Relaxed structures: CuGaSe2

Biaxial strain was applied to CuGaSe2 in the (110) plane. Positive strain is tensile. The atoms and the rest of the lattice relaxed, so that the only stress is the imposed one.

CuGaSe2 (I-42d), relaxed in optB88-vdW (VASP):
{"group": "I-42d", "cell": {"a": 5.673, "c": 11.248}, "sites": [["Cu", "4a", 0, 0, 0], ["Ga", "4b", 0, 0, 0.5], ["Se", "8d", 0.2444, 0.75, 0.125]]}

CuGaSe2 (I-42d), +0.75% biaxial strain in the (110) plane, relaxed in r2SCAN (our DFT code):
{"group": "Fdd2", "cell": {"a": 7.888, "b": 7.99, "c": 11.182}, "sites": [["Cu", "8a", 0, 0, 0.0007], ["Ga", "8a", 0, 0, 0.5004], ["Se", "16b", 0.0019, 0.2484, 0.1244]]}

CuGaSe2 (I-42d), +0.75% biaxial strain in the (110) plane, relaxed in PBEsol (our DFT code):
{"group": "Fdd2", "cell": {"a": 7.832, "b": 7.935, "c": 11.158}, "sites": [["Cu", "8a", 0, 0, 0.9993], ["Ga", "8a", 0, 0, 0.4995], ["Se", "16b", 0.0042, 0.254, 0.3756]]}

CuGaSe2 (I-42d), +0.75% biaxial strain in the (110) plane, relaxed in r2SCAN+D3(BJ) (our DFT code):
{"group": "Fdd2", "cell": {"a": 7.843, "b": 7.945, "c": 11.121}, "sites": [["Cu", "8a", 0, 0, 0.0008], ["Ga", "8a", 0, 0, 0.5004], ["Se", "16b", 0.0022, 0.2482, 0.1244]]}

CuGaSe2 (I-42d), +0.75% biaxial strain in the (110) plane, relaxed in HSE06 (our DFT code):
{"group": "Fdd2", "cell": {"a": 7.949, "b": 8.05, "c": 11.194}, "sites": [["Cu", "8a", 0, 0, 0.0008], ["Ga", "8a", 0, 0, 0.5003], ["Se", "16b", 0.0005, 0.249, 0.6244]]}

CuGaSe2 (I-42d), +1.5% biaxial strain in the (110) plane, relaxed in r2SCAN (our DFT code):
{"group": "Fdd2", "cell": {"a": 7.848, "b": 8.049, "c": 11.266}, "sites": [["Cu", "8a", 0, 0, 0.9986], ["Ga", "8a", 0, 0, 0.4993], ["Se", "16b", 0.002, 0.2514, 0.3761]]}

CuGaSe2 (I-42d), +1.5% biaxial strain in the (110) plane, relaxed in PBEsol (our DFT code):
{"group": "Fdd2", "cell": {"a": 7.79, "b": 7.995, "c": 11.241}, "sites": [["Cu", "8a", 0, 0, 0.9986], ["Ga", "8a", 0, 0, 0.4991], ["Se", "16b", 0.0043, 0.2539, 0.3761]]}

CuGaSe2 (I-42d), +1.5% biaxial strain in the (110) plane, relaxed in r2SCAN+D3(BJ) (our DFT code):
{"group": "Fdd2", "cell": {"a": 7.801, "b": 8.004, "c": 11.204}, "sites": [["Cu", "8a", 0, 0, 0.9984], ["Ga", "8a", 0, 0, 0.4992], ["Se", "16b", 0.0023, 0.2516, 0.3762]]}

CuGaSe2 (I-42d), +1.5% biaxial strain in the (110) plane, relaxed in HSE06 (our DFT code):
{"group": "Fdd2", "cell": {"a": 7.909, "b": 8.11, "c": 11.278}, "sites": [["Cu", "8a", 0, 0, 0.0015], ["Ga", "8a", 0, 0, 0.5006], ["Se", "16b", 0.0004, 0.2485, 0.6239]]}

CuGaSe2 (I-42d), +1.5% biaxial strain in the (110) plane, relaxed in HSEsol (VASP):
{"group": "Fdd2", "cell": {"a": 7.803, "b": 8.002, "c": 11.159}, "sites": [["Cu", "8a", 0, 0, 0.0015], ["Ga", "8a", 0, 0, 0.5007], ["Se", "16b", 0.0006, 0.2503, 0.1239]]}

CuGaSe2 (I-42d), +2.25% biaxial strain in the (110) plane, relaxed in r2SCAN (our DFT code):
{"group": "Fdd2", "cell": {"a": 7.81, "b": 8.109, "c": 11.349}, "sites": [["Cu", "8a", 0, 0, 0.0021], ["Ga", "8a", 0, 0, 0.501], ["Se", "16b", 0.0021, 0.2489, 0.1234]]}

CuGaSe2 (I-42d), +2.25% biaxial strain in the (110) plane, relaxed in PBEsol (our DFT code):
{"group": "Fdd2", "cell": {"a": 7.75, "b": 8.054, "c": 11.324}, "sites": [["Cu", "8a", 0, 0, 0.9979], ["Ga", "8a", 0, 0, 0.4988], ["Se", "16b", 0.0045, 0.2537, 0.3766]]}

CuGaSe2 (I-42d), +2.25% biaxial strain in the (110) plane, relaxed in optB88-vdW (VASP):
{"group": "Fdd2", "cell": {"a": 7.897, "b": 8.203, "c": 11.5}, "sites": [["Cu", "8a", 0, 0, 0.0022], ["Ga", "8a", 0, 0, 0.501], ["Se", "16b", 0.0033, 0.2477, 0.1234]]}

CuGaSe2 (I-42d), +2.25% biaxial strain in the (110) plane, relaxed in r2SCAN+D3(BJ) (our DFT code):
{"group": "Fdd2", "cell": {"a": 7.762, "b": 8.064, "c": 11.286}, "sites": [["Cu", "8a", 0, 0, 0.9977], ["Ga", "8a", 0, 0, 0.4989], ["Se", "16b", 0.0024, 0.2513, 0.3767]]}

CuGaSe2 (I-42d), +2.25% biaxial strain in the (110) plane, relaxed in HSE06 (our DFT code):
{"group": "Fdd2", "cell": {"a": 7.872, "b": 8.17, "c": 11.361}, "sites": [["Cu", "8a", 0, 0, 0.0021], ["Ga", "8a", 0, 0, 0.5009], ["Se", "16b", 0.0004, 0.2481, 0.6235]]}

CuGaSe2 (I-42d), +2.25% biaxial strain in the (110) plane, relaxed in HSEsol (VASP):
{"group": "Fdd2", "cell": {"a": 7.759, "b": 8.061, "c": 11.241}, "sites": [["Cu", "8a", 0, 0, 0.0023], ["Ga", "8a", 0, 0, 0.501], ["Se", "16b", 0.0008, 0.2507, 0.1233]]}

CuGaSe2 (I-42d), +2.25% biaxial strain in the (110) plane, relaxed in LDA (CP2K):
{"group": "Fdd2", "cell": {"a": 7.707, "b": 8.009, "c": 11.256}, "sites": [["Cu", "8a", 0, 0, 0.0021], ["Ga", "8a", 0, 0, 0.5013], ["Se", "16b", 0.0045, 0.2462, 0.1233]]}

CuGaSe2 (I-42d), +2.25% biaxial strain in the (110) plane, other dimensions held, relaxed in r2SCAN (our DFT code):
{"group": "Fdd2", "cell": {"a": 7.93, "b": 8.109, "c": 11.349}, "sites": [["Cu", "8a", 0, 0, 0.001], ["Ga", "8a", 0, 0, 0.5007], ["Se", "16b", 0.0016, 0.249, 0.1242]]}

CuGaSe2 (I-42d), +2.25% biaxial strain in the (110) plane, other dimensions held, relaxed in PBEsol (our DFT code):
{"group": "Fdd2", "cell": {"a": 7.876, "b": 8.054, "c": 11.324}, "sites": [["Cu", "8a", 0, 0, 0.999], ["Ga", "8a", 0, 0, 0.4993], ["Se", "16b", 0.0041, 0.2537, 0.3759]]}

CuGaSe2 (I-42d), +2.25% biaxial strain in the (110) plane, other dimensions held, relaxed in r2SCAN+D3(BJ) (our DFT code):
{"group": "Fdd2", "cell": {"a": 7.886, "b": 8.064, "c": 11.286}, "sites": [["Cu", "8a", 0, 0, 0.9988], ["Ga", "8a", 0, 0, 0.4994], ["Se", "16b", 0.0019, 0.2512, 0.3759]]}

CuGaSe2 (I-42d), +2.25% biaxial strain in the (110) plane, other dimensions held, relaxed in HSE06 (our DFT code):
{"group": "Fdd2", "cell": {"a": 7.99, "b": 8.17, "c": 11.361}, "sites": [["Cu", "8a", 0, 0, 0.0011], ["Ga", "8a", 0, 0, 0.5006], ["Se", "16b", 0.0012, 0.2479, 0.6242]]}

CuGaSe2 (I-42d), +2.25% biaxial strain in the (110) plane, other dimensions held, relaxed in HSEsol (VASP):
{"group": "Fdd2", "cell": {"a": 7.883, "b": 8.061, "c": 11.241}, "sites": [["Cu", "8a", 0, 0, 0.0012], ["Ga", "8a", 0, 0, 0.5006], ["Se", "16b", 0, 0.2492, 0.6241]]}
